Trigonal Cu2SbCl from first principles

This crystal was derived from Cu2AsBr (P3m1; itself made from CuSe by substitution) by replacing As by Sb, then replacing Br by Cl.

How was it computed?
The geometry is from PBE+D3(BJ) (GPAW, 550 eV cutoff) under symmetry constraints.

Computing times, on virtual CPUs of a shared server
Method | k-points | One run
PBE+D3(BJ) (GPAW) | 9×9×2 | 1.8 min on 8 CPUs
One run is the wall time to compute the 12-atom cell from scratch, at fixed geometry with those k-points, plus any analysis of its bands, orbitals and charges, which differs between methods.

A machine-learned potential finds that this structure, once disturbed, distorts and gains at least 122 meV per atom. The density of states is a broadened average over interpolated bands, and can be 20% or more from the value at the Fermi level itself.

What does the calculation predict?
Property | PBE+D3(BJ)
Formation energy (eV/atom) | 0.011
Volume per atom (Å³) | 21.95
Density of states within 0.4 eV of E_F (states/eV per atom) | 0.38

It has no band gap in PBE+D3(BJ), and the states at the Fermi level are mainly Cu d and Sb p.

Where are the atoms?
The crystal is trigonal (P3m1). Its primitive cell in POSCAR format:
Cu2SbCl
1.0
3.9449 0 0
-1.9725 3.4164 0
0 0 19.541
Cu Sb Cl
6 3 3
Direct
0 0 0.3102
0.6667 0.3333 0.8109
0 0 0.6095
0.6667 0.3333 0.1131
0.6667 0.3333 0.3626
0 0 0.8535
0.3333 0.6667 0.555
0.3333 0.6667 0.4132
0.3333 0.6667 0.911
0 0 0.7239
0.6667 0.3333 0.2411
0.3333 0.6667 0.0959